Relaxed structures: Nb2ZnC

Biaxial strain was applied to Nb2ZnC in the (10-10) plane. Positive strain is tensile. The atoms and the rest of the lattice relaxed, so that the only stress is the imposed one.

Nb2ZnC (P63/mmc), relaxed in WC (SIESTA):
{"group": "P6_3/mmc", "cell": {"a": 3.122, "c": 13.51}, "sites": [["C", "2a", 0, 0, 0], ["Nb", "4f", "1/3", "2/3", 0.5889], ["Zn", "2c", "1/3", "2/3", 0.25]]}

Nb2ZnC (P63/mmc), -1% biaxial strain in the (10-10) plane, relaxed in r2SCAN (our DFT code):
{"group": "Cmcm", "cell": {"a": 3.106, "b": 5.475, "c": 13.499}, "sites": [["C", "4a", 0, 0, 0], ["Nb", "8f", 0, 0.3322, 0.0891], ["Zn", "4c", 0, 0.3378, 0.75]]}

Nb2ZnC (P63/mmc), -1% biaxial strain in the (10-10) plane, relaxed in PBEsol (our DFT code):
{"group": "Cmcm", "cell": {"a": 3.086, "b": 5.44, "c": 13.391}, "sites": [["C", "4a", 0, 0, 0], ["Nb", "8f", 0, 0.3322, 0.089], ["Zn", "4c", 0, 0.3379, 0.75]]}

Nb2ZnC (P63/mmc), -1% biaxial strain in the (10-10) plane, relaxed in r2SCAN+rVV10 (our DFT code):
{"group": "Cmcm", "cell": {"a": 3.099, "b": 5.464, "c": 13.445}, "sites": [["C", "4a", 0, 0, 0], ["Nb", "8f", 0, 0.3321, 0.0895], ["Zn", "4c", 0, 0.3379, 0.75]]}

Nb2ZnC (P63/mmc), -1% biaxial strain in the (10-10) plane, relaxed in HSE06 (our DFT code):
{"group": "Cmcm", "cell": {"a": 3.085, "b": 5.442, "c": 13.628}, "sites": [["C", "4a", 0, 0, 0], ["Nb", "8f", 0, 0.3318, 0.0876], ["Zn", "4c", 0, 0.3381, 0.75]]}

Nb2ZnC (P63/mmc), -1% biaxial strain in the (10-10) plane, relaxed in WC (SIESTA):
{"group": "Cmcm", "cell": {"a": 3.091, "b": 5.447, "c": 13.375}, "sites": [["C", "4a", 0, 0, 0], ["Nb", "8f", 0, 0.3321, 0.0896], ["Zn", "4c", 0, 0.3383, 0.75]]}

Nb2ZnC (P63/mmc), +1% biaxial strain in the (10-10) plane, relaxed in r2SCAN (our DFT code):
{"group": "Cmcm", "cell": {"a": 3.168, "b": 5.392, "c": 13.771}, "sites": [["C", "4a", 0, 0, 0], ["Nb", "8f", 0, 0.3346, 0.0879], ["Zn", "4c", 0, 0.3289, 0.75]]}

Nb2ZnC (P63/mmc), +1% biaxial strain in the (10-10) plane, relaxed in PBEsol (our DFT code):
{"group": "Cmcm", "cell": {"a": 3.148, "b": 5.362, "c": 13.661}, "sites": [["C", "4a", 0, 0, 0], ["Nb", "8f", 0, 0.3346, 0.0878], ["Zn", "4c", 0, 0.329, 0.75]]}

Nb2ZnC (P63/mmc), +1% biaxial strain in the (10-10) plane, relaxed in r2SCAN+rVV10 (our DFT code):
{"group": "Cmcm", "cell": {"a": 3.162, "b": 5.379, "c": 13.717}, "sites": [["C", "4a", 0, 0, 0], ["Nb", "8f", 0, 0.3347, 0.0883], ["Zn", "4c", 0, 0.3288, 0.75]]}

Nb2ZnC (P63/mmc), +1% biaxial strain in the (10-10) plane, relaxed in HSE06 (our DFT code):
{"group": "Cmcm", "cell": {"a": 3.148, "b": 5.351, "c": 13.903}, "sites": [["C", "4a", 0, 0, 0], ["Nb", "8f", 0, 0.3352, 0.0864], ["Zn", "4c", 0, 0.3284, 0.75]]}

Nb2ZnC (P63/mmc), +1% biaxial strain in the (10-10) plane, relaxed in WC (SIESTA):
{"group": "Cmcm", "cell": {"a": 3.153, "b": 5.367, "c": 13.645}, "sites": [["C", "4a", 0, 0, 0], ["Nb", "8f", 0, 0.3346, 0.0884], ["Zn", "4c", 0, 0.3284, 0.75]]}

Nb2ZnC (P63/mmc), +2% biaxial strain in the (10-10) plane, relaxed in r2SCAN (our DFT code):
{"group": "Cmcm", "cell": {"a": 3.2, "b": 5.357, "c": 13.908}, "sites": [["C", "4a", 0, 0, 0], ["Nb", "8f", 0, 0.3357, 0.0873], ["Zn", "4c", 0, 0.3251, 0.75]]}

Nb2ZnC (P63/mmc), +2% biaxial strain in the (10-10) plane, relaxed in PBEsol (our DFT code):
{"group": "Cmcm", "cell": {"a": 3.18, "b": 5.322, "c": 13.796}, "sites": [["C", "4a", 0, 0, 0], ["Nb", "8f", 0, 0.336, 0.0872], ["Zn", "4c", 0, 0.3247, 0.75]]}

Nb2ZnC (P63/mmc), +2% biaxial strain in the (10-10) plane, relaxed in r2SCAN+rVV10 (our DFT code):
{"group": "Cmcm", "cell": {"a": 3.193, "b": 5.345, "c": 13.853}, "sites": [["C", "4a", 0, 0, 0], ["Nb", "8f", 0, 0.3357, 0.0877], ["Zn", "4c", 0, 0.3249, 0.75]]}

Nb2ZnC (P63/mmc), +2% biaxial strain in the (10-10) plane, relaxed in HSE06 (our DFT code):
{"group": "Cmcm", "cell": {"a": 3.179, "b": 5.323, "c": 14.041}, "sites": [["C", "4a", 0, 0, 0], ["Nb", "8f", 0, 0.3362, 0.0858], ["Zn", "4c", 0, 0.3247, 0.75]]}

Nb2ZnC (P63/mmc), +2% biaxial strain in the (10-10) plane, relaxed in WC (SIESTA):
{"group": "Cmcm", "cell": {"a": 3.184, "b": 5.331, "c": 13.78}, "sites": [["C", "4a", 0, 0, 0], ["Nb", "8f", 0, 0.3359, 0.0877], ["Zn", "4c", 0, 0.3242, 0.75]]}

Nb2ZnC (P63/mmc), +2% biaxial strain in the (10-10) plane, other dimensions held, relaxed in r2SCAN (our DFT code):
{"group": "Cmcm", "cell": {"a": 3.2, "b": 5.433, "c": 13.908}, "sites": [["C", "4a", 0, 0, 0], ["Nb", "8f", 0, 0.3347, 0.0869], ["Zn", "4c", 0, 0.3287, 0.75]]}

Nb2ZnC (P63/mmc), +2% biaxial strain in the (10-10) plane, other dimensions held, relaxed in PBEsol (our DFT code):
{"group": "Cmcm", "cell": {"a": 3.18, "b": 5.399, "c": 13.796}, "sites": [["C", "4a", 0, 0, 0], ["Nb", "8f", 0, 0.3347, 0.0868], ["Zn", "4c", 0, 0.3286, 0.75]]}

Nb2ZnC (P63/mmc), +2% biaxial strain in the (10-10) plane, other dimensions held, relaxed in r2SCAN+rVV10 (our DFT code):
{"group": "Cmcm", "cell": {"a": 3.193, "b": 5.422, "c": 13.853}, "sites": [["C", "4a", 0, 0, 0], ["Nb", "8f", 0, 0.3348, 0.0873], ["Zn", "4c", 0, 0.3286, 0.75]]}

Nb2ZnC (P63/mmc), +2% biaxial strain in the (10-10) plane, other dimensions held, relaxed in HSE06 (our DFT code):
{"group": "Cmcm", "cell": {"a": 3.179, "b": 5.398, "c": 14.041}, "sites": [["C", "4a", 0, 0, 0], ["Nb", "8f", 0, 0.3353, 0.0854], ["Zn", "4c", 0, 0.3284, 0.75]]}

Nb2ZnC (P63/mmc), +2% biaxial strain in the (10-10) plane, other dimensions held, relaxed in WC (SIESTA):
{"group": "Cmcm", "cell": {"a": 3.184, "b": 5.408, "c": 13.78}, "sites": [["C", "4a", 0, 0, 0], ["Nb", "8f", 0, 0.3348, 0.0873], ["Zn", "4c", 0, 0.3278, 0.75]]}
